Relaxed structures from a DFT study of As on In's site in InSb (F-43m)

They can include metastable forms and reference structures, such as a clean host or a free molecule. Learned potentials proposed many of the starting structures, and made any amorphous part.

A periodic cell (AsIn63Sb64, charge +1, net moment 1 μB), relaxed in r2SCAN+rVV10:
128
Lattice="-13.0415 0 13.0415 0 13.0415 13.0415 -13.0415 13.0415 0" pbc="T T T"
In -3.253 3.257 0.045
In -9.774 9.78 0.025
As -13.04 13.036 0.003
In -9.796 13.01 3.249
In -3.277 0.039 3.274
In -6.532 3.279 3.265
In -0.05 3.26 3.257
In -9.78 6.53 3.26
In -3.272 6.541 3.274
In -13.021 9.781 3.267
In -6.515 9.784 3.271
Sb -4.895 4.901 4.893
Sb -8.153 8.159 4.891
Sb -11.417 11.414 4.905
Sb -14.681 14.676 4.915
In -6.521 0.004 6.519
In -9.772 3.276 6.507
In -3.273 3.279 6.535
In -13.04 6.516 6.527
In -6.522 6.533 6.521
In 0 6.517 6.518
In -16.302 9.776 6.527
In -9.776 9.784 6.527
In -3.263 9.784 6.522
In -13.046 13.043 6.537
In -6.518 13.044 6.524
In -9.784 16.294 6.518
Sb -8.15 4.9 8.148
Sb -11.415 8.158 8.149
Sb -4.889 8.159 8.152
Sb -14.679 11.411 8.155
Sb -8.15 11.418 8.153
Sb -17.936 14.675 8.153
Sb -11.414 14.674 8.155
Sb -14.671 17.939 8.157
In -9.764 0.039 9.766
In -12.992 3.259 9.786
In -6.513 3.281 9.776
In -16.294 6.513 9.787
In -9.77 6.542 9.771
In -3.261 6.532 9.782
In -19.555 9.775 9.782
In -13.042 9.786 9.782
In -6.522 9.784 9.777
In -0.012 9.784 9.782
In -16.303 13.049 9.783
In -9.786 13.04 9.782
In -3.239 13.009 9.799
In -13.047 16.301 9.784
In -6.514 16.291 9.783
In -9.777 19.552 9.78
Sb -11.408 4.922 11.408
Sb -14.675 8.158 11.409
Sb -8.145 8.156 11.414
Sb -17.929 11.411 11.406
Sb -11.414 11.414 11.412
Sb -4.899 11.414 11.416
Sb -21.171 14.677 11.409
Sb -14.671 14.671 11.414
Sb -8.155 14.672 11.409
Sb -17.926 17.94 11.414
Sb -11.409 17.926 11.409
Sb -14.662 21.19 11.416
In -9.791 3.259 12.998
In -19.553 6.516 13.042
In -13.043 6.544 13.042
In -6.527 6.516 13.044
In -16.302 9.787 13.044
In -9.784 9.783 13.036
In -3.261 9.782 13.022
In -19.546 13.043 13.042
In -13.042 13.042 13.042
In -6.538 13.04 13.04
In -16.301 16.301 13.039
In -9.782 16.3 13.043
In -13.041 19.546 13.041
Sb -24.496 14.647 14.633
Sb -14.677 4.922 14.675
Sb -17.935 8.158 14.67
Sb -11.41 8.158 14.674
Sb -21.178 11.414 14.671
Sb -14.671 11.415 14.671
Sb -8.156 11.407 14.673
Sb -17.927 14.674 14.673
Sb -11.412 14.67 14.668
Sb -4.914 14.675 14.673
Sb -21.208 17.912 14.67
Sb -14.673 17.927 14.673
Sb -8.156 17.939 14.668
Sb -17.923 21.193 14.676
Sb -11.418 21.189 14.666
Sb -14.66 24.482 14.665
In -9.79 6.514 16.297
In -13.045 9.786 16.301
In -6.526 9.775 16.299
In -16.3 13.041 16.301
In -9.782 13.046 16.298
In -19.567 16.293 16.301
In -13.037 16.301 16.299
In -16.303 19.552 16.306
Sb -14.668 8.157 17.937
Sb -17.928 11.418 17.935
Sb -11.405 11.409 17.927
Sb -21.208 14.662 17.919
Sb -14.671 14.674 17.927
Sb -8.15 14.673 17.927
Sb -24.457 17.912 17.918
Sb -17.932 17.918 17.934
Sb -11.412 17.939 17.926
Sb -21.192 21.179 17.929
Sb -14.675 21.193 17.928
Sb -17.928 24.443 17.928
In -13.039 13.041 19.545
In -9.78 9.776 19.555
In -16.297 16.293 19.568
In -19.561 19.551 19.562
Sb -14.661 11.413 21.183
Sb -17.91 14.661 21.211
Sb -11.405 14.675 21.168
Sb -21.189 17.919 21.191
Sb -14.666 17.911 21.208
Sb -24.445 21.194 21.198
Sb -17.93 21.179 21.194
Sb -21.194 24.443 21.195
Sb -21.196 21.193 24.448
Sb -14.624 14.648 24.496
Sb -17.915 17.912 24.455
Sb -24.455 24.485 24.467

A periodic cell (AsIn26Sb27, charge +2), relaxed in HSE06:
54
Lattice="9.7811 0 -9.7811 0 9.7811 -9.7811 9.7811 9.7811 0" pbc="T T T"
Sb 11.345 11.366 -17.973
Sb 17.978 17.986 -17.983
Sb 14.683 14.676 -17.923
Sb 14.674 11.421 -14.671
Sb 11.424 14.674 -14.668
Sb 17.923 14.675 -14.674
Sb 14.672 17.925 -14.672
Sb 11.403 8.152 -14.644
Sb 8.143 11.406 -14.64
In 6.525 6.527 -13.034
In 9.775 9.779 -13.018
In 13.036 13.033 -13.034
Sb 11.408 4.922 -11.4
Sb 8.142 8.152 -11.408
Sb 14.653 8.156 -11.413
Sb 4.907 11.409 -11.393
Sb 11.409 11.41 -11.415
Sb 17.992 11.366 -11.369
Sb 8.158 14.646 -11.411
Sb 14.664 14.675 -11.421
Sb 11.368 17.985 -11.361
In 9.78 6.551 -9.778
In 6.54 9.784 -9.771
In 13.023 9.781 -9.787
In 9.784 13.02 -9.78
In 6.522 3.267 -9.728
In 3.272 6.507 -9.717
Sb 8.149 4.922 -8.159
Sb 11.42 8.151 -8.151
Sb 14.651 11.408 -8.166
Sb 11.406 14.647 -8.151
Sb 4.907 8.159 -8.149
Sb 8.156 11.411 -8.147
In 6.505 0.06 -6.511
In 3.276 3.267 -6.52
In 9.698 3.276 -6.503
In 0.054 6.513 -6.512
In 6.507 6.516 -6.511
In 13.042 6.525 -6.526
In 3.257 9.722 -6.509
In 9.789 9.779 -6.54
In 6.532 13.034 -6.525
Sb 4.889 4.889 -4.889
Sb 8.159 8.15 -4.918
Sb 11.417 11.406 -4.919
In 3.28 0.059 -3.269
In 0.08 3.274 -3.273
In 6.504 3.267 -3.256
In 3.271 6.514 -3.266
In 9.731 6.513 -3.267
In 6.525 9.72 -3.27
In 6.515 6.509 -0.064
As 0.001 -0.001 0
In 3.256 3.267 -0.048

A periodic cell (AsIn26Sb27, charge +1, net moment 1 μB), relaxed in HSE06:
54
Lattice="9.7811 0 -9.7811 0 9.7811 -9.7811 9.7811 9.7811 0" pbc="T T T"
Sb 11.334 11.38 -17.995
Sb 14.669 14.662 -17.924
Sb 17.922 17.985 -17.903
In 9.792 6.523 -16.29
Sb 11.405 8.155 -14.658
Sb 14.682 11.402 -14.663
Sb 11.424 14.662 -14.678
Sb 17.933 14.663 -14.653
Sb 14.676 17.918 -14.669
Sb 8.141 11.418 -14.64
In 6.531 6.521 -13.03
In 9.783 9.784 -13.028
In 13.05 13.035 -13.038
In 9.792 16.309 -13.031
Sb 11.413 4.93 -11.405
Sb 8.146 8.163 -11.409
Sb 14.676 8.156 -11.402
Sb 4.912 11.422 -11.401
Sb 11.413 11.418 -11.412
Sb 8.169 14.683 -11.4
Sb 14.682 14.665 -11.41
Sb 11.452 17.985 -11.412
Sb 18.015 11.396 -11.332
In 3.275 6.519 -9.758
In 9.777 6.548 -9.776
In 6.533 9.789 -9.769
In 13.034 9.779 -9.788
In 9.784 13.034 -9.779
As 9.783 19.515 -9.779
In 6.53 3.264 -9.732
Sb 14.648 11.415 -8.155
Sb 11.399 14.679 -8.157
Sb 8.146 4.927 -8.146
Sb 4.901 8.159 -8.148
Sb 11.417 8.158 -8.148
Sb 8.155 11.42 -8.144
In 6.489 0.047 -6.489
In 3.261 3.283 -6.528
In 9.723 3.267 -6.513
In 6.513 6.531 -6.5
In 13.042 6.521 -6.525
In 3.244 9.759 -6.527
In 9.781 9.78 -6.526
In 6.527 13.039 -6.511
Sb 4.89 4.892 -4.887
Sb 8.168 8.151 -4.888
Sb 11.421 11.413 -4.915
In 3.301 0.047 -3.287
In 0.065 3.262 -3.256
In 3.276 6.531 -3.263
In 6.523 3.287 -3.243
In 6.561 9.759 -3.229
In 3.247 3.265 -0.036
In 6.527 6.524 -0.002

A periodic cell (AsIn26Sb27), relaxed in HSE06:
54
Lattice="9.7811 0 -9.7811 0 9.7811 -9.7811 9.7811 9.7811 0" pbc="T T T"
In 16.301 16.311 -19.491
Sb 11.28 11.327 -18.07
Sb 14.624 14.617 -17.948
Sb 17.857 17.995 -17.825
In 16.278 13.035 -16.287
In 13.027 16.27 -16.316
In 19.51 16.302 -16.286
Sb 11.391 8.146 -14.676
Sb 14.656 11.366 -14.683
Sb 11.394 14.62 -14.716
Sb 14.671 17.873 -14.673
Sb 8.13 11.423 -14.64
Sb 17.929 14.63 -14.637
In 13.054 13.039 -13.06
In 6.541 6.508 -13.022
In 13.066 6.556 -13.045
In 9.789 9.79 -13.036
In 16.35 9.798 -12.991
In 9.855 16.318 -13.038
Sb 11.528 17.995 -11.478
Sb 11.419 4.927 -11.424
Sb 8.155 8.163 -11.408
Sb 14.696 8.157 -11.385
Sb 4.929 11.425 -11.432
Sb 11.416 11.428 -11.413
Sb 14.709 14.631 -11.413
Sb 8.183 14.738 -11.381
Sb 18.035 11.399 -11.3
In 9.783 6.531 -9.778
In 6.529 9.789 -9.772
In 13.037 9.783 -9.786
In 9.781 13.047 -9.778
In 13.061 16.298 -9.828
As 9.747 19.415 -9.815
In 6.533 3.246 -9.728
Sb 4.888 8.147 -8.169
Sb 11.387 14.726 -8.173
Sb 8.141 4.927 -8.139
Sb 11.413 8.156 -8.148
Sb 8.149 11.427 -8.142
Sb 14.635 11.425 -8.133
In 9.729 3.214 -6.56
In 3.205 9.76 -6.575
In 3.236 3.319 -6.539
In 6.519 6.557 -6.494
In 9.78 9.784 -6.522
In 6.446 0.033 -6.45
Sb 4.893 4.904 -4.888
Sb 8.177 8.159 -4.863
Sb 11.428 11.423 -4.918
In 3.336 0.032 -3.33
In 0.044 3.243 -3.243
In 6.555 3.328 -3.231
In 3.223 3.218 -0.059

A periodic cell (AsIn26Sb27, charge -2), relaxed in HSE06:
54
Lattice="9.7811 0 -9.7811 0 9.7811 -9.7811 9.7811 9.7811 0" pbc="T T T"
In 16.266 16.353 -19.462
Sb 11.353 11.244 -18.013
Sb 14.605 14.596 -17.956
Sb 17.794 18.011 -17.77
In 9.696 6.596 -16.277
In 13.08 9.826 -16.267
In 16.289 13.071 -16.252
Sb 11.402 8.191 -14.666
Sb 8.091 11.444 -14.67
Sb 11.376 14.586 -14.738
Sb 14.621 17.905 -14.705
Sb 14.754 11.375 -14.586
Sb 17.951 14.658 -14.614
In 13.086 13.072 -13.051
In 16.278 16.295 -13.056
In 9.88 16.35 -13.07
In 13.036 6.577 -13.013
In 9.762 9.828 -13.046
In 19.381 12.919 -12.921
In 16.506 9.919 -12.829
Sb 11.614 17.988 -11.556
Sb 11.363 4.885 -11.473
Sb 4.906 11.456 -11.464
Sb 8.133 8.168 -11.428
Sb 14.698 8.204 -11.395
Sb 11.405 11.462 -11.415
Sb 14.726 14.653 -11.383
Sb 8.165 14.797 -11.393
Sb 18.34 11.145 -10.993
In 16.407 12.909 -9.963
In 9.761 6.502 -9.797
In 3.293 6.585 -9.842
In 6.521 9.826 -9.795
In 13.034 9.814 -9.771
In 9.777 13.111 -9.784
As 0.49 9.03 -9.338
Sb 8.088 4.875 -8.203
Sb 4.907 8.187 -8.151
Sb 11.386 8.158 -8.172
Sb 8.147 11.464 -8.152
Sb 14.629 11.527 -8.188
Sb 11.36 14.834 -8.193
In 9.724 3.187 -6.631
In 3.199 3.39 -6.579
In 12.998 6.479 -6.554
In 6.561 6.569 -6.521
In 9.788 9.812 -6.521
In 16.139 9.861 -6.487
Sb 4.876 4.96 -4.905
Sb 8.167 8.204 -4.854
Sb 11.363 11.534 -4.927
In 13.08 9.889 -3.415
In 6.543 3.375 -3.248
In 3.164 3.206 -0.057

A periodic cell (AsIn26Sb27, charge -4), relaxed in HSE06:
54
Lattice="9.7811 0 -9.7811 0 9.7811 -9.7811 9.7811 9.7811 0" pbc="T T T"
In 12.826 12.89 -19.376
Sb 11.003 10.841 -18.432
Sb 14.581 14.655 -17.936
Sb 17.816 18.294 -17.783
In 9.833 12.691 -16.543
In 12.9 9.887 -16.448
In 9.578 6.724 -16.267
In 12.972 16.255 -16.269
In 16.246 13.112 -16.236
In 16.043 19.505 -16.038
Sb 11.336 14.45 -14.847
Sb 14.684 11.328 -14.67
Sb 11.396 8.223 -14.646
Sb 8.052 11.501 -14.642
Sb 17.941 14.671 -14.582
Sb 14.437 17.883 -14.434
In 13.088 13.073 -13.079
In 6.486 6.476 -12.958
In 13.025 6.581 -13.005
In 9.742 9.879 -13.045
In 16.462 9.897 -12.876
In 6.746 13.347 -12.868
In 19.368 12.904 -12.816
Sb 11.851 17.838 -11.849
Sb 11.41 4.855 -11.404
Sb 8.157 8.178 -11.389
Sb 14.655 8.232 -11.375
Sb 11.39 11.509 -11.39
Sb 4.988 11.673 -11.33
Sb 14.824 14.476 -11.317
Sb 8.316 15.153 -11.274
Sb 18.456 10.839 -10.99
As 9.975 17.997 -10.008
In 3.439 6.567 -9.914
In 16.546 12.7 -9.87
In 9.771 6.47 -9.765
In 6.55 9.877 -9.781
In 9.814 13.259 -9.789
In 13.042 9.886 -9.73
In 16.262 6.741 -9.534
Sb 8.151 4.789 -8.158
Sb 4.94 8.217 -8.15
Sb 8.173 11.574 -8.161
Sb 11.35 15.05 -8.22
Sb 11.393 8.178 -8.15
Sb 14.663 11.501 -8.053
In 3.183 3.528 -6.644
In 6.566 6.527 -6.547
In 9.805 9.886 -6.535
Sb 4.919 4.964 -4.854
Sb 8.166 8.229 -4.93
Sb 11.353 11.665 -4.95
In 9.948 6.56 -3.482
In 3.34 0.437 -3.302

A periodic cell (AsIn26Sb27, charge -3, net moment 1 μB), relaxed in HSE06:
54
Lattice="9.7811 0 -9.7811 0 9.7811 -9.7811 9.7811 9.7811 0" pbc="T T T"
In 12.883 12.977 -19.463
In 16.302 16.462 -19.388
Sb 11.104 11.028 -18.314
Sb 14.616 14.662 -17.929
Sb 17.824 18.236 -17.819
In 9.781 12.806 -16.478
In 12.938 9.9 -16.405
In 9.602 6.702 -16.293
In 12.97 16.249 -16.271
In 16.263 13.095 -16.235
In 16.058 19.487 -16.101
Sb 11.343 14.489 -14.774
Sb 11.39 8.227 -14.671
Sb 8.054 11.451 -14.656
Sb 14.698 11.346 -14.647
Sb 17.932 14.691 -14.602
Sb 14.471 17.88 -14.482
In 13.094 13.063 -13.051
In 6.482 6.481 -12.964
In 13.022 6.614 -13.012
In 9.751 9.86 -13.035
In 16.474 9.923 -12.862
In 19.363 12.948 -12.853
Sb 11.867 17.839 -11.816
Sb 11.394 4.892 -11.433
Sb 8.151 8.171 -11.396
Sb 14.685 8.224 -11.38
Sb 11.406 11.474 -11.386
Sb 4.968 11.603 -11.359
Sb 8.203 14.915 -11.354
Sb 14.803 14.51 -11.311
Sb 18.428 10.958 -11.003
In 3.41 6.557 -9.869
In 16.505 12.749 -9.871
As 10.143 18.254 -9.877
In 9.769 6.486 -9.764
In 6.552 9.853 -9.776
In 9.806 13.183 -9.78
In 13.054 9.85 -9.728
Sb 8.124 4.825 -8.166
Sb 11.344 14.972 -8.212
Sb 4.922 8.222 -8.14
Sb 11.396 8.165 -8.145
Sb 8.169 11.526 -8.14
Sb 14.658 11.488 -8.07
In 3.183 3.478 -6.634
In 6.57 6.56 -6.535
In 9.802 9.844 -6.516
Sb 11.333 11.647 -4.953
Sb 4.878 4.989 -4.892
Sb 8.172 8.215 -4.876
In 3.331 0.39 -3.362
In 9.904 6.544 -3.369
In 6.61 3.466 -3.218

A periodic cell (AsIn26Sb27, charge -1, net moment 1 μB), relaxed in HSE06:
54
Lattice="9.7811 0 -9.7811 0 9.7811 -9.7811 9.7811 9.7811 0" pbc="T T T"
In 12.957 12.934 -19.496
In 16.28 16.324 -19.472
Sb 11.132 11.179 -18.222
Sb 14.615 14.614 -17.939
Sb 17.808 17.962 -17.775
In 12.917 9.844 -16.431
In 9.854 12.934 -16.395
In 16.279 13.043 -16.28
In 13.046 16.285 -16.297
In 9.732 6.537 -16.25
Sb 11.41 8.178 -14.673
Sb 14.624 11.367 -14.718
Sb 11.406 14.615 -14.725
Sb 14.694 17.899 -14.652
Sb 8.166 11.479 -14.633
Sb 17.949 14.613 -14.617
In 3.374 9.846 -13.086
In 13.063 13.043 -13.062
In 9.882 16.332 -13.054
In 6.551 6.5 -13.015
In 13.046 6.563 -13.026
In 9.78 9.801 -13.035
In 16.307 9.814 -13.033
Sb 11.574 17.967 -11.513
Sb 11.45 4.902 -11.38
Sb 8.165 8.158 -11.4
Sb 14.689 8.172 -11.383
Sb 11.413 11.44 -11.403
Sb 4.939 11.479 -11.402
Sb 14.729 14.615 -11.398
Sb 8.196 14.788 -11.369
Sb 17.987 11.354 -11.34
In 3.321 6.534 -9.826
In 9.793 6.521 -9.769
In 6.532 9.801 -9.784
In 13.047 9.809 -9.768
In 9.79 13.085 -9.77
In 6.578 3.242 -9.725
Sb 11.402 14.759 -8.161
Sb 8.182 4.904 -8.11
Sb 4.897 8.178 -8.15
Sb 11.423 8.165 -8.139
Sb 8.159 11.44 -8.146
Sb 14.653 11.445 -8.115
In 3.243 3.343 -6.528
In 6.54 6.565 -6.509
In 9.795 9.809 -6.512
In 6.468 0.073 -6.409
Sb 4.901 4.939 -4.879
Sb 8.182 8.174 -4.864
Sb 11.445 11.439 -4.897
In 0.048 3.234 -3.193
In 6.572 3.366 -3.216
As 9.444 9.267 -0.318

A periodic cell (AsIn26Sb27, charge +2), relaxed in DD-RSH-CAM:
54
Lattice="9.7811 0 -9.7811 0 9.7811 -9.7811 9.7811 9.7811 0" pbc="T T T"
Sb 11.339 11.363 -17.977
Sb 17.981 17.991 -17.987
Sb 14.684 14.676 -17.924
Sb 14.674 11.419 -14.671
Sb 11.423 14.673 -14.669
Sb 17.924 14.675 -14.674
Sb 14.673 17.926 -14.672
Sb 11.402 8.152 -14.644
Sb 8.143 11.405 -14.64
In 6.525 6.526 -13.034
In 9.775 9.779 -13.018
In 13.036 13.033 -13.034
Sb 11.408 4.922 -11.399
Sb 8.141 8.152 -11.408
Sb 14.654 8.157 -11.413
Sb 4.907 11.409 -11.391
Sb 11.409 11.41 -11.416
Sb 17.998 11.363 -11.365
Sb 8.16 14.646 -11.411
Sb 14.663 14.675 -11.421
Sb 11.366 17.99 -11.357
In 9.78 6.551 -9.778
As 0.001 9.78 -9.781
In 6.541 9.785 -9.771
In 13.023 9.78 -9.788
In 9.784 13.02 -9.78
In 6.525 3.265 -9.731
In 3.27 6.509 -9.719
Sb 8.149 4.923 -8.159
Sb 11.421 8.15 -8.15
Sb 14.651 11.408 -8.168
Sb 11.404 14.648 -8.152
Sb 4.906 8.16 -8.149
Sb 8.156 11.411 -8.146
In 6.506 0.058 -6.514
In 3.276 3.266 -6.521
In 9.698 3.273 -6.504
In 0.051 6.516 -6.514
In 6.506 6.517 -6.511
In 13.043 6.525 -6.526
In 3.254 9.725 -6.511
In 9.789 9.778 -6.54
In 6.532 13.035 -6.525
Sb 4.889 4.888 -4.889
Sb 8.16 8.149 -4.918
Sb 11.417 11.405 -4.919
In 3.278 0.057 -3.267
In 0.078 3.272 -3.271
In 6.504 3.267 -3.255
In 3.271 6.515 -3.266
In 9.734 6.515 -3.265
In 6.528 9.722 -3.268
In 6.517 6.511 -0.062
In 3.253 3.265 -0.045

A periodic cell (AsIn26Sb27, charge +1, net moment 1 μB), relaxed in DD-RSH-CAM:
54
Lattice="9.7811 0 -9.7811 0 9.7811 -9.7811 9.7811 9.7811 0" pbc="T T T"
Sb 11.334 11.38 -17.995
Sb 14.669 14.662 -17.924
Sb 17.922 17.985 -17.903
In 9.792 6.523 -16.29
Sb 11.405 8.155 -14.658
Sb 14.682 11.402 -14.663
Sb 11.424 14.662 -14.678
Sb 17.933 14.663 -14.653
Sb 14.676 17.918 -14.669
Sb 8.141 11.418 -14.64
In 6.531 6.521 -13.03
In 9.783 9.784 -13.028
In 13.05 13.035 -13.038
In 9.792 16.309 -13.031
Sb 11.413 4.93 -11.405
Sb 8.146 8.163 -11.409
Sb 14.676 8.156 -11.402
Sb 4.912 11.422 -11.401
Sb 11.413 11.418 -11.412
Sb 8.169 14.683 -11.4
Sb 14.682 14.665 -11.41
Sb 11.452 17.985 -11.412
Sb 18.015 11.396 -11.332
In 3.275 6.519 -9.758
In 9.777 6.548 -9.776
In 6.533 9.789 -9.769
In 13.034 9.779 -9.788
In 9.784 13.034 -9.779
As 9.783 19.515 -9.779
In 6.53 3.264 -9.732
Sb 14.648 11.415 -8.155
Sb 11.399 14.679 -8.157
Sb 8.146 4.927 -8.146
Sb 4.901 8.159 -8.148
Sb 11.417 8.158 -8.148
Sb 8.155 11.42 -8.144
In 6.489 0.047 -6.489
In 3.261 3.283 -6.528
In 9.723 3.267 -6.513
In 6.513 6.531 -6.5
In 13.042 6.521 -6.525
In 3.244 9.759 -6.527
In 9.781 9.78 -6.526
In 6.527 13.039 -6.511
Sb 4.89 4.892 -4.887
Sb 8.168 8.151 -4.888
Sb 11.421 11.413 -4.915
In 3.301 0.047 -3.287
In 0.065 3.262 -3.256
In 3.276 6.531 -3.263
In 6.523 3.287 -3.243
In 6.561 9.759 -3.229
In 3.247 3.265 -0.036
In 6.527 6.524 -0.002

A periodic cell (AsIn26Sb27), relaxed in DD-RSH-CAM:
54
Lattice="9.7811 0 -9.7811 0 9.7811 -9.7811 9.7811 9.7811 0" pbc="T T T"
In 16.301 16.311 -19.491
Sb 11.28 11.327 -18.07
Sb 14.624 14.617 -17.948
Sb 17.857 17.995 -17.825
In 16.278 13.035 -16.287
In 13.027 16.27 -16.316
In 19.51 16.302 -16.286
Sb 11.391 8.146 -14.676
Sb 14.656 11.366 -14.683
Sb 11.394 14.62 -14.716
Sb 14.671 17.873 -14.673
Sb 8.13 11.423 -14.64
Sb 17.929 14.63 -14.637
In 13.054 13.039 -13.06
In 6.541 6.508 -13.022
In 13.066 6.556 -13.045
In 9.789 9.79 -13.036
In 16.35 9.798 -12.991
In 9.855 16.318 -13.038
Sb 11.528 17.995 -11.478
Sb 11.419 4.927 -11.424
Sb 8.155 8.163 -11.408
Sb 14.696 8.157 -11.385
Sb 4.929 11.425 -11.432
Sb 11.416 11.428 -11.413
Sb 14.709 14.631 -11.413
Sb 8.183 14.738 -11.381
Sb 18.035 11.399 -11.3
In 9.783 6.531 -9.778
In 6.529 9.789 -9.772
In 13.037 9.783 -9.786
In 9.781 13.047 -9.778
In 13.061 16.298 -9.828
As 9.747 19.415 -9.815
In 6.533 3.246 -9.728
Sb 4.888 8.147 -8.169
Sb 11.387 14.726 -8.173
Sb 8.141 4.927 -8.139
Sb 11.413 8.156 -8.148
Sb 8.149 11.427 -8.142
Sb 14.635 11.425 -8.133
In 9.729 3.214 -6.56
In 3.205 9.76 -6.575
In 3.236 3.319 -6.539
In 6.519 6.557 -6.494
In 9.78 9.784 -6.522
In 6.446 0.033 -6.45
Sb 4.893 4.904 -4.888
Sb 8.177 8.159 -4.863
Sb 11.428 11.423 -4.918
In 3.336 0.032 -3.33
In 0.044 3.243 -3.243
In 6.555 3.328 -3.231
In 3.223 3.218 -0.059

A periodic cell (AsIn26Sb27, charge -2), relaxed in DD-RSH-CAM:
54
Lattice="9.7811 0 -9.7811 0 9.7811 -9.7811 9.7811 9.7811 0" pbc="T T T"
In 16.256 16.351 -19.456
Sb 11.333 11.253 -18.029
Sb 14.603 14.577 -17.957
Sb 17.764 18.035 -17.766
In 13.077 9.848 -16.27
In 19.44 16.381 -16.269
In 16.294 13.072 -16.237
Sb 11.395 8.199 -14.685
Sb 8.092 11.453 -14.664
Sb 11.377 14.57 -14.736
Sb 14.618 17.894 -14.71
Sb 14.775 11.358 -14.564
Sb 17.968 14.638 -14.585
In 16.278 16.291 -13.053
In 9.886 16.35 -13.078
In 13.029 6.592 -13.024
In 9.769 9.831 -13.047
In 13.105 13.075 -13.043
In 19.371 12.853 -12.883
In 16.543 9.92 -12.789
Sb 11.617 18.014 -11.583
Sb 11.35 4.881 -11.497
Sb 4.915 11.464 -11.464
Sb 8.136 8.172 -11.431
Sb 14.697 8.206 -11.395
Sb 11.41 11.465 -11.415
Sb 14.756 14.635 -11.36
Sb 8.17 14.812 -11.387
Sb 18.434 11.032 -10.903
In 16.45 12.84 -9.976
In 3.298 6.589 -9.875
In 9.754 6.491 -9.807
In 6.523 9.827 -9.791
In 13.032 9.811 -9.764
In 9.776 13.108 -9.784
As 0.495 8.995 -9.326
Sb 8.067 4.872 -8.219
Sb 11.377 8.148 -8.177
Sb 4.89 8.197 -8.159
Sb 14.613 11.553 -8.194
Sb 11.334 14.877 -8.215
Sb 8.147 11.465 -8.146
In 9.706 3.199 -6.639
In 3.178 3.437 -6.6
In 12.99 6.468 -6.561
In 6.552 6.584 -6.533
In 9.792 9.809 -6.519
In 16.112 9.895 -6.475
Sb 4.875 4.972 -4.908
Sb 8.163 8.204 -4.853
Sb 11.362 11.557 -4.944
In 3.314 0.138 -3.441
In 6.547 3.393 -3.245
In 3.153 3.211 -0.077

A periodic cell (AsIn26Sb27, charge -4), relaxed in DD-RSH-CAM:
54
Lattice="9.7811 0 -9.7811 0 9.7811 -9.7811 9.7811 9.7811 0" pbc="T T T"
In 12.815 12.853 -19.369
Sb 10.988 10.771 -18.462
Sb 14.572 14.648 -17.946
Sb 17.811 18.36 -17.788
In 9.816 12.634 -16.573
In 12.9 9.878 -16.45
In 9.539 6.752 -16.261
In 12.958 16.245 -16.272
In 16.24 13.117 -16.23
In 16 19.468 -15.994
Sb 11.315 14.417 -14.869
Sb 14.68 11.315 -14.67
Sb 11.39 8.224 -14.643
Sb 8.025 11.5 -14.647
Sb 17.951 14.665 -14.575
Sb 14.378 17.852 -14.373
In 13.089 13.082 -13.081
In 13.021 6.573 -13.004
In 9.737 9.893 -13.046
In 6.493 6.465 -12.942
In 16.461 9.887 -12.878
In 19.363 12.868 -12.812
In 6.798 13.393 -12.85
Sb 11.879 17.877 -11.877
Sb 11.412 4.829 -11.408
Sb 8.166 8.176 -11.384
Sb 14.645 8.236 -11.371
Sb 11.386 11.522 -11.386
Sb 5.027 11.712 -11.318
Sb 14.851 14.438 -11.297
Sb 8.343 15.228 -11.252
Sb 18.483 10.774 -10.982
As 9.984 17.961 -10
In 3.471 6.573 -9.945
In 16.574 12.637 -9.851
In 9.775 6.452 -9.765
In 6.561 9.879 -9.774
In 9.815 13.281 -9.789
In 13.044 9.903 -9.722
In 16.251 6.764 -9.505
Sb 11.325 15.135 -8.252
Sb 8.149 4.769 -8.161
Sb 11.389 8.176 -8.156
Sb 8.18 11.593 -8.159
Sb 4.95 8.212 -8.149
Sb 14.667 11.501 -8.024
In 3.161 3.585 -6.696
In 6.561 6.508 -6.544
In 9.805 9.888 -6.538
Sb 11.351 11.704 -4.984
Sb 8.161 8.223 -4.942
Sb 4.914 4.943 -4.847
In 9.97 6.566 -3.507
In 3.366 0.524 -3.32

A periodic cell (AsIn26Sb27, charge -3, net moment 1 μB), relaxed in DD-RSH-CAM:
54
Lattice="9.7811 0 -9.7811 0 9.7811 -9.7811 9.7811 9.7811 0" pbc="T T T"
In 12.868 12.949 -19.463
In 16.301 16.487 -19.358
Sb 11.073 10.956 -18.359
Sb 14.612 14.654 -17.938
Sb 17.815 18.308 -17.82
In 9.754 12.747 -16.502
In 12.932 9.895 -16.41
In 9.559 6.729 -16.288
In 12.952 16.229 -16.276
In 16.259 13.098 -16.227
In 16.005 19.441 -16.05
Sb 11.32 14.451 -14.792
Sb 11.378 8.233 -14.671
Sb 8.021 11.441 -14.653
Sb 14.698 11.33 -14.647
Sb 17.942 14.684 -14.593
Sb 14.401 17.841 -14.414
In 13.104 13.073 -13.053
In 13.024 6.623 -13.014
In 9.749 9.876 -13.032
In 6.49 6.47 -12.947
In 16.483 9.918 -12.859
In 19.358 12.909 -12.839
Sb 11.902 17.887 -11.844
Sb 11.4 4.876 -11.447
Sb 8.161 8.17 -11.389
Sb 14.685 8.232 -11.374
Sb 11.41 11.488 -11.383
Sb 5.005 11.638 -11.347
Sb 14.84 14.467 -11.289
Sb 8.223 14.972 -11.338
Sb 18.476 10.876 -10.978
In 3.45 6.564 -9.907
As 10.145 18.209 -9.873
In 9.774 6.465 -9.768
In 6.563 9.853 -9.766
In 16.536 12.67 -9.843
In 9.811 13.201 -9.782
In 13.057 9.864 -9.721
Sb 11.316 15.062 -8.255
Sb 8.121 4.805 -8.173
Sb 11.394 8.159 -8.152
Sb 4.931 8.22 -8.136
Sb 8.176 11.544 -8.139
Sb 14.656 11.487 -8.033
In 3.153 3.541 -6.691
In 6.574 6.548 -6.534
In 9.801 9.84 -6.522
Sb 11.322 11.691 -4.994
Sb 4.869 4.985 -4.895
Sb 8.175 8.208 -4.88
In 3.354 0.487 -3.389
In 9.937 6.557 -3.382
In 6.643 3.513 -3.208
